Relaxed structures: NbIr3

In NbIr3, one Ir atom in 24 was replaced by Mo, Sb or Pb. All runs used one cell of 32 atoms, in which the atoms and the lattice relaxed.

NbIr3 (Pm-3m), relaxed in r2SCAN+SOC:
{"group": "Pm-3m", "cell": {"a": 3.899}, "sites": [["Ir", "3c", 0, 0.5, 0.5], ["Nb", "1a", 0, 0, 0]]}

NbIr3 (Pm-3m), relaxed in HSE12s:
{"group": "Pm-3m", "cell": {"a": 3.871}, "sites": [["Ir", "3c", 0, 0.5, 0.5], ["Nb", "1a", 0, 0, 0]]}

Mo substituting for Ir in NbIr3 (Pm-3m), 1 in 24, relaxed in r2SCAN:
{"group": "P4/mmm", "cell": {"a": 7.816, "c": 7.794}, "sites": [["Ir", "1b", 0, 0, 0.5], ["Ir", "1c", 0.5, 0.5, 0], ["Ir", "1d", 0.5, 0.5, 0.5], ["Ir", "2e", 0, 0.5, 0.5], ["Ir", "2f", 0, 0.5, 0], ["Ir", "8s", 0, 0.2512, 0.2487], ["Ir", "8t", 0.25, 0.5, 0.2512], ["Mo", "1a", 0, 0, 0], ["Nb", "4j", 0.2514, 0.2514, 0], ["Nb", "4k", 0.2501, 0.2501, 0.5]]}

Mo substituting for Ir in NbIr3 (Pm-3m), 1 in 24, relaxed in PBEsol:
{"group": "P4/mmm", "cell": {"a": 7.779, "c": 7.759}, "sites": [["Ir", "1b", 0, 0, 0.5], ["Ir", "1c", 0.5, 0.5, 0], ["Ir", "1d", 0.5, 0.5, 0.5], ["Ir", "2e", 0, 0.5, 0.5], ["Ir", "2f", 0, 0.5, 0], ["Ir", "8s", 0, 0.2511, 0.2489], ["Ir", "8t", 0.25, 0.5, 0.2512], ["Mo", "1a", 0, 0, 0], ["Nb", "4j", 0.2512, 0.2512, 0], ["Nb", "4k", 0.2502, 0.2502, 0.5]]}

Mo substituting for Ir in NbIr3 (Pm-3m), 1 in 24, relaxed in r2SCAN+SOC:
{"group": "P4/mmm", "cell": {"a": 7.817, "c": 7.793}, "sites": [["Ir", "1b", 0, 0, 0.5], ["Ir", "1c", 0.5, 0.5, 0], ["Ir", "1d", 0.5, 0.5, 0.5], ["Ir", "2e", 0, 0.5, 0.5], ["Ir", "2f", 0, 0.5, 0], ["Ir", "8s", 0, 0.2511, 0.2488], ["Ir", "8t", 0.25, 0.5, 0.2512], ["Mo", "1a", 0, 0, 0], ["Nb", "4j", 0.2513, 0.2513, 0], ["Nb", "4k", 0.2501, 0.2501, 0.5]]}

Mo substituting for Ir in NbIr3 (Pm-3m), 1 in 24, relaxed in HSE06:
{"group": "P4/mmm", "cell": {"a": 7.78, "c": 7.754}, "sites": [["Ir", "1b", 0, 0, 0.5], ["Ir", "1c", 0.5, 0.5, 0], ["Ir", "1d", 0.5, 0.5, 0.5], ["Ir", "2e", 0, 0.5, 0.5], ["Ir", "2f", 0, 0.5, 0], ["Ir", "8s", 0, 0.2511, 0.2485], ["Ir", "8t", 0.2499, 0.5, 0.2511], ["Mo", "1a", 0, 0, 0], ["Nb", "4j", 0.252, 0.252, 0], ["Nb", "4k", 0.2501, 0.2501, 0.5]]}

Sb substituting for Ir in NbIr3 (Pm-3m), 1 in 24, relaxed in r2SCAN:
{"group": "P4/mmm", "cell": {"a": 7.86, "c": 7.78}, "sites": [["Ir", "1b", 0, 0, 0.5], ["Ir", "1c", 0.5, 0.5, 0], ["Ir", "1d", 0.5, 0.5, 0.5], ["Ir", "2e", 0, 0.5, 0.5], ["Ir", "2f", 0, 0.5, 0], ["Ir", "8s", 0, 0.254, 0.2528], ["Ir", "8t", 0.2502, 0.5, 0.2502], ["Nb", "4j", 0.2599, 0.2599, 0], ["Nb", "4k", 0.2492, 0.2492, 0.5], ["Sb", "1a", 0, 0, 0]]}

Sb substituting for Ir in NbIr3 (Pm-3m), 1 in 24, relaxed in PBEsol:
{"group": "P4/mmm", "cell": {"a": 7.821, "c": 7.75}, "sites": [["Ir", "1b", 0, 0, 0.5], ["Ir", "1c", 0.5, 0.5, 0], ["Ir", "1d", 0.5, 0.5, 0.5], ["Ir", "2e", 0, 0.5, 0.5], ["Ir", "2f", 0, 0.5, 0], ["Ir", "8s", 0, 0.2541, 0.253], ["Ir", "8t", 0.2503, 0.5, 0.2502], ["Nb", "4j", 0.2593, 0.2593, 0], ["Nb", "4k", 0.2494, 0.2494, 0.5], ["Sb", "1a", 0, 0, 0]]}

Sb substituting for Ir in NbIr3 (Pm-3m), 1 in 24, relaxed in r2SCAN+SOC:
{"group": "P4/mmm", "cell": {"a": 7.86, "c": 7.781}, "sites": [["Ir", "1b", 0, 0, 0.5], ["Ir", "1c", 0.5, 0.5, 0], ["Ir", "1d", 0.5, 0.5, 0.5], ["Ir", "2e", 0, 0.5, 0.5], ["Ir", "2f", 0, 0.5, 0], ["Ir", "8s", 0, 0.2539, 0.2528], ["Ir", "8t", 0.2502, 0.5, 0.2502], ["Nb", "4j", 0.2596, 0.2596, 0], ["Nb", "4k", 0.2494, 0.2494, 0.5], ["Sb", "1a", 0, 0, 0]]}

Sb substituting for Ir in NbIr3 (Pm-3m), 1 in 24, relaxed in HSE06:
{"group": "P4/mmm", "cell": {"a": 7.823, "c": 7.738}, "sites": [["Ir", "1b", 0, 0, 0.5], ["Ir", "1c", 0.5, 0.5, 0], ["Ir", "1d", 0.5, 0.5, 0.5], ["Ir", "2e", 0, 0.5, 0.5], ["Ir", "2f", 0, 0.5, 0], ["Ir", "8s", 0, 0.2538, 0.2526], ["Ir", "8t", 0.2502, 0.5, 0.2502], ["Nb", "4j", 0.2604, 0.2604, 0], ["Nb", "4k", 0.2491, 0.2491, 0.5], ["Sb", "1a", 0, 0, 0]]}

Pb substituting for Ir in NbIr3 (Pm-3m), 1 in 24, relaxed in r2SCAN:
{"group": "P4/mmm", "cell": {"a": 7.868, "c": 7.8}, "sites": [["Ir", "1b", 0, 0, 0.5], ["Ir", "1c", 0.5, 0.5, 0], ["Ir", "1d", 0.5, 0.5, 0.5], ["Ir", "2e", 0, 0.5, 0.5], ["Ir", "2f", 0, 0.5, 0], ["Ir", "8s", 0, 0.2557, 0.2558], ["Ir", "8t", 0.2505, 0.5, 0.2499], ["Nb", "4j", 0.2605, 0.2605, 0], ["Nb", "4k", 0.249, 0.249, 0.5], ["Pb", "1a", 0, 0, 0]]}

Pb substituting for Ir in NbIr3 (Pm-3m), 1 in 24, relaxed in PBEsol:
{"group": "P4/mmm", "cell": {"a": 7.828, "c": 7.769}, "sites": [["Ir", "1b", 0, 0, 0.5], ["Ir", "1c", 0.5, 0.5, 0], ["Ir", "1d", 0.5, 0.5, 0.5], ["Ir", "2e", 0, 0.5, 0.5], ["Ir", "2f", 0, 0.5, 0], ["Ir", "8s", 0, 0.2557, 0.2557], ["Ir", "8t", 0.2506, 0.5, 0.25], ["Nb", "4j", 0.26, 0.26, 0], ["Nb", "4k", 0.2492, 0.2492, 0.5], ["Pb", "1a", 0, 0, 0]]}

Pb substituting for Ir in NbIr3 (Pm-3m), 1 in 24, relaxed in r2SCAN+SOC:
{"group": "P4/mmm", "cell": {"a": 7.867, "c": 7.801}, "sites": [["Ir", "1b", 0, 0, 0.5], ["Ir", "1c", 0.5, 0.5, 0], ["Ir", "1d", 0.5, 0.5, 0.5], ["Ir", "2e", 0, 0.5, 0.5], ["Ir", "2f", 0, 0.5, 0], ["Ir", "8s", 0, 0.2556, 0.2557], ["Ir", "8t", 0.2505, 0.5, 0.25], ["Nb", "4j", 0.2602, 0.2602, 0], ["Nb", "4k", 0.2492, 0.2492, 0.5], ["Pb", "1a", 0, 0, 0]]}

Pb substituting for Ir in NbIr3 (Pm-3m), 1 in 24, relaxed in HSE06:
{"group": "P4/mmm", "cell": {"a": 7.832, "c": 7.758}, "sites": [["Ir", "1b", 0, 0, 0.5], ["Ir", "1c", 0.5, 0.5, 0], ["Ir", "1d", 0.5, 0.5, 0.5], ["Ir", "2e", 0, 0.5, 0.5], ["Ir", "2f", 0, 0.5, 0], ["Ir", "8s", 0, 0.2554, 0.2557], ["Ir", "8t", 0.2505, 0.5, 0.2499], ["Nb", "4j", 0.261, 0.261, 0], ["Nb", "4k", 0.2489, 0.2489, 0.5], ["Pb", "1a", 0, 0, 0]]}

Pb substituting for Ir in NbIr3 (Pm-3m), 1 in 24, relaxed in HSE12s:
{"group": "P4/mmm", "cell": {"a": 7.813, "c": 7.738}, "sites": [["Ir", "1b", 0, 0, 0.5], ["Ir", "1c", 0.5, 0.5, 0], ["Ir", "1d", 0.5, 0.5, 0.5], ["Ir", "2e", 0, 0.5, 0.5], ["Ir", "2f", 0, 0.5, 0], ["Ir", "8s", 0, 0.2553, 0.2556], ["Ir", "8t", 0.2505, 0.5, 0.25], ["Nb", "4j", 0.2611, 0.2611, 0], ["Nb", "4k", 0.249, 0.249, 0.5], ["Pb", "1a", 0, 0, 0]]}
